Relaxed structures: In2AlGaO6

One point defect at a time was put into In2AlGaO6: O vacancy (site 3 of 6); O vacancy (site 4 of 6); Ga-on-In antisite (site 1 of 2). The perfect cell has 30 atoms. Its lattice was held, and the atoms relaxed.

A neutral O vacancy (site 3 of 6) in In2AlGaO6 (Cm), 30-atom cell, relaxed in PBEsol (VASP):
29
Lattice="-3.2017 -1.1842 5.8526 -1.6009 -5.2804 -5.8519 4.8026 -6.4645 0.0007" pbc="T T T"
O 0.005 -5.891 -4.396
In 1.598 -10.207 -4.017
O 0.002 -10.206 -2.523
O -1.609 -3.744 -2.52
In 3.139 -8.054 -1.868
In 0.079 -8.044 -1.908
O -3.208 -5.951 -1.492
O 0.007 -5.933 -1.473
Ga 0.002 -11.516 -1.185
Ga -1.606 -5.064 -1.195
Ga 1.603 -5.04 -1.186
O -1.548 -8.333 -0.52
O -0.037 -1.884 -0.511
O 1.593 -8.424 -0.447
O -1.605 -4.546 0.547
O 1.605 -4.455 0.546
O -0.002 -10.963 0.553
Al 1.6 -7.899 1.229
Al -1.588 -7.844 1.165
Al -0.013 -1.429 1.191
O 0 -7.056 1.494
O 3.195 -7.05 1.457
In 0.001 -4.865 1.845
In -3.202 -4.876 1.853
O 1.601 -9.17 2.497
O -0.011 -2.695 2.472
O -1.598 -4.91 3.345
In -1.601 -2.795 4.035
O -0.003 -7.121 4.397

A neutral O vacancy (site 4 of 6) in In2AlGaO6 (Cm), 30-atom cell, relaxed in PBEsol (VASP):
29
Lattice="-3.2017 -1.1842 5.8526 -1.6009 -5.2804 -5.8519 4.8026 -6.4645 0.0007" pbc="T T T"
O 0.008 -5.877 -4.396
In 1.618 -10.205 -3.928
O 1.617 -7.998 -3.344
O -0.023 -10.189 -2.49
In 3.196 -8.087 -1.797
In -0.019 -8.035 -1.818
O -3.187 -5.913 -1.503
O -0.031 -5.898 -1.514
Ga -1.611 -4.819 -1.378
Ga -0.006 -11.532 -1.183
Ga 1.597 -5.061 -1.196
O -1.602 -8.404 -0.473
O 1.58 -8.377 -0.472
O 0.012 -1.907 -0.479
O -1.596 -4.504 0.471
O -0.012 -11.016 0.583
O 1.652 -4.547 0.555
Al -1.592 -7.897 1.216
Al 1.585 -7.894 1.231
Al 0.002 -1.417 1.221
O -0.003 -7.052 1.466
O 3.193 -7.077 1.463
In -3.161 -4.897 1.803
In -0.001 -4.87 1.794
O 1.575 -9.198 2.499
O 0.001 -2.699 2.484
O -1.6 -4.912 3.328
In -1.587 -2.766 4.031
O -0.003 -7.154 4.364

A neutral Ga-on-In antisite (site 1 of 2) in In2AlGaO6 (Cm), 30-atom cell, relaxed in PBEsol (VASP):
30
Lattice="-3.2017 -1.1842 5.8526 -1.6009 -5.2804 -5.8519 4.8026 -6.4645 0.0007" pbc="T T T"
O -0.009 -5.875 -4.416
In 1.609 -10.133 -3.975
O 1.684 -7.948 -3.3
O -0.011 -10.214 -2.49
O -1.601 -3.61 -2.437
In 0.019 -8.078 -1.809
Ga 3.198 -8.065 -1.809
O -3.178 -5.955 -1.505
O -0.023 -5.939 -1.511
Ga -0.016 -11.605 -1.214
Ga 1.622 -5.128 -1.21
Ga -1.607 -5.013 -1.184
O -0.119 -1.821 -0.557
O -1.605 -8.38 -0.477
O 1.721 -8.296 -0.538
O -0.01 -11.035 0.525
O 1.628 -4.525 0.518
O -1.619 -4.49 0.56
Al -1.588 -7.881 1.228
Al 1.616 -7.877 1.205
Al -0.025 -1.41 1.184
O 0.014 -7.03 1.394
O 3.199 -7.028 1.495
In 0.009 -4.876 1.827
In -3.219 -4.872 1.87
O 1.521 -9.141 2.522
O 0.005 -2.703 2.463
O -1.59 -4.942 3.351
In -1.622 -2.806 4.021
O -0.002 -7.258 4.294
